Relaxed structures: GaAlAs2

One point defect at a time was put into strained GaAlAs2: As-on-Al antisite (site 1 of 2); As vacancy (site 1 of 4); As vacancy (site 2 of 4). The perfect cell has 32 atoms. Its lattice was held, and the atoms relaxed.

A neutral As-on-Al antisite (site 1 of 2) in GaAlAs2 (Cm), under -0.8% of biaxial strain in the (100) plane ({0001} on the underlying hexagonal axes), 32-atom cell, relaxed in PBEsol (GPAW):
32
Lattice="-6.8837 3.983 0.0001 -6.8837 -3.983 0.0001 0.0032 3.983 13.2514" pbc="T T T"
Al -8.032 -1.992 0.004
Ga -11.463 0 0.019
Al -8.032 1.992 0.004
As -5.737 -1.986 0.832
As -9.159 0 0.842
As -2.298 0 0.82
As -5.737 1.986 0.832
Al -5.726 -1.983 3.289
Ga -9.152 0 3.302
Ga -2.294 0 3.283
Al -5.726 1.983 3.289
As -8.016 -2.001 4.134
As -11.468 0 4.075
As -4.589 0 4.143
As -8.016 2.001 4.134
Al -4.561 0 6.592
Ga -8.044 2.013 6.585
Ga -1.16 1.97 6.584
As -4.615 3.983 6.674
As -9.088 0 7.493
As -5.79 1.884 7.511
As -12.674 2.099 7.512
As -9.178 3.983 7.482
Al -9.174 3.983 9.947
Al -2.273 3.983 9.949
Ga -5.751 1.97 9.972
Ga -5.751 5.996 9.972
As -4.585 3.983 10.739
As -8.049 1.996 10.799
As -11.457 3.983 10.806
As -8.049 5.97 10.799
Ga -4.591 3.983 13.21

A neutral As vacancy (site 1 of 4) in GaAlAs2 (Cm), under -0.8% of biaxial strain in the (100) plane ({0001} on the underlying hexagonal axes), 32-atom cell, spin-polarized, relaxed in PBEsol (GPAW):
31
Lattice="-6.8837 3.983 0.0001 -6.8837 -3.983 0.0001 0.0032 3.983 13.2514" pbc="T T T"
Al -8.055 -1.991 0.018
Ga -11.544 -0.049 0.031
Ga -4.66 0.049 0.031
As -5.758 -1.991 0.845
As -9.224 -0.002 0.848
As -2.34 0.002 0.848
As -5.862 1.991 1.012
Al -5.726 -1.991 3.308
Ga -9.241 -0.06 3.315
Ga -2.357 0.06 3.315
Al -6.028 1.991 3.587
As -8.01 -1.991 4.195
As -11.533 -0.016 4.202
As -4.649 0.016 4.202
Ga -7.776 1.991 6.131
Al -4.5 -0.021 6.67
Ga -1.153 1.991 6.677
Al -4.5 4.004 6.67
As -9.043 0.13 7.357
As -9.043 3.853 7.357
As -12.591 1.992 7.474
As -5.634 1.991 7.461
Ga -5.708 1.991 9.945
Al -9.139 3.94 9.861
Al -2.256 4.026 9.861
Ga -5.741 5.975 9.937
As -8.064 5.974 10.736
As -8.004 1.991 10.8
As -11.438 3.965 10.783
As -4.554 4.001 10.782
Al -8.08 5.974 13.22

A neutral As vacancy (site 2 of 4) in GaAlAs2 (Cm), under -0.8% of biaxial strain in the (100) plane ({0001} on the underlying hexagonal axes), 32-atom cell, relaxed in PBEsol (GPAW):
31
Lattice="-6.8837 3.983 0.0001 -6.8837 -3.983 0.0001 0.0032 3.983 13.2514" pbc="T T T"
Al -7.994 -2.002 0.054
Al -7.993 2.002 0.054
Ga -11.211 0 0.186
As -5.706 -2.001 0.879
As -2.322 0 0.878
As -5.706 2.001 0.879
Ga -9.239 0 2.846
Al -5.756 -1.991 3.343
Al -5.756 1.991 3.343
Ga -2.299 0 3.358
As -8.09 -1.914 4.059
As -11.441 0 4.094
As -8.09 1.914 4.059
As -4.611 0 4.183
Al -4.599 0 6.642
Ga -8.055 1.955 6.565
Ga -1.172 2.028 6.565
Al -4.584 3.983 6.59
As -9.167 3.983 7.43
As -9.197 0 7.507
As -12.637 1.985 7.455
As -5.753 1.998 7.455
Al -9.193 3.983 9.906
Ga -5.732 1.971 9.956
Al -2.286 3.983 9.989
Ga -5.732 5.995 9.956
As -8.043 2.016 10.833
As -4.595 3.983 10.777
As -8.043 5.95 10.833
As -11.443 3.983 10.874
Ga -4.617 3.983 13.243
